Computed properties of Cd5BeSSe5 (P3m1)

This crystal was modelled from Cd5ZnSSe5 (P3m1; itself made from CdSe by substitution) by replacing Zn by Be.

Structure relaxed by r2SCAN in the program VASP. Also run on that structure: the hybrid HSE06 (VASP).

Computing times, on virtual CPUs of a shared AMD EPYC server
Method | k-points | One run
r2SCAN (VASP) | 8×8×1 | not given
GLLB-SC (GPAW) | 8×8×1 | 90 s on 2 CPUs
HLE17 (VASP) | 8×8×1 | not given
HSE06 (VASP) | 4×4×1 | not given
PBE0 (VASP) | 4×4×1 | not given
One run is the wall time to compute the 12-atom cell from scratch, at fixed geometry with those k-points, plus any analysis of its bands, orbitals and charges, which differs between methods.

A machine-learned potential finds that this structure, once disturbed, distorts and gains at least 64 meV per atom. The formation energy's elemental references include the S8 molecule. Optical values are for the mean permittivity over polarisations, from direct transitions, broadened by 0.1 eV or more, and lack excitons, local fields and phonons. They have a k-mesh of their own (12×12×2), which can leave them a few per cent off. For HSE06 they come from the transitions of r2SCAN, all moved by the difference between the direct gaps, which can jump by a few tenths of an eV where that gap changes its k-point or its bands. The onset of absorption is not the band gap. In tests on known crystals, it was typically 23% too low in PBEsol and 8% too low in r2SCAN, but 9% too high with the hybrid HSE06.

{"space_group": "P3m1 (No. 156)", "abc_angstrom": [4.189, 4.189, 20.93], "angles": [90, 90, 120], "sites": [["S", "1b", 0.3333, 0.6667, 0.9734], ["Be", "1a", 0, 0, 0.9996], ["Se", "1b", 0.3333, 0.6667, 0.2783], ["Se", "1a", 0, 0, 0.1045], ["Se", "1b", 0.3333, 0.6667, 0.628], ["Se", "1a", 0, 0, 0.4532], ["Se", "1a", 0, 0, 0.8028], ["Cd", "1b", 0.3333, 0.6667, 0.1526], ["Cd", "1a", 0, 0, 0.3275], ["Cd", "1b", 0.3333, 0.6667, 0.5023], ["Cd", "1a", 0, 0, 0.6771], ["Cd", "1b", 0.3333, 0.6667, 0.8523]]}

At 0 K, PBEsol in the program VASP finds it unstable against strain.

Method | Band gap (eV) | Formation energy (eV/atom) | Volume per atom (Å³) | Onset of strong absorption (10 per μm), in eV
r2SCAN | 1.19 | −0.697 | 26.50 | 3.06
HSE06 | 1.67 | n/a | n/a | 3.27

In r2SCAN the gap is direct; the valence edge is mainly Se p; the conduction edge is mainly Cd s and Se s. PBE0 typically makes a semiconductor's gap 0.5 eV too wide. The hybrid PBE0 in the program VASP disagrees on the band gap, giving 2.33 eV. LDA in the program Quantum ESPRESSO disagrees on the band gap, giving 0.58 eV.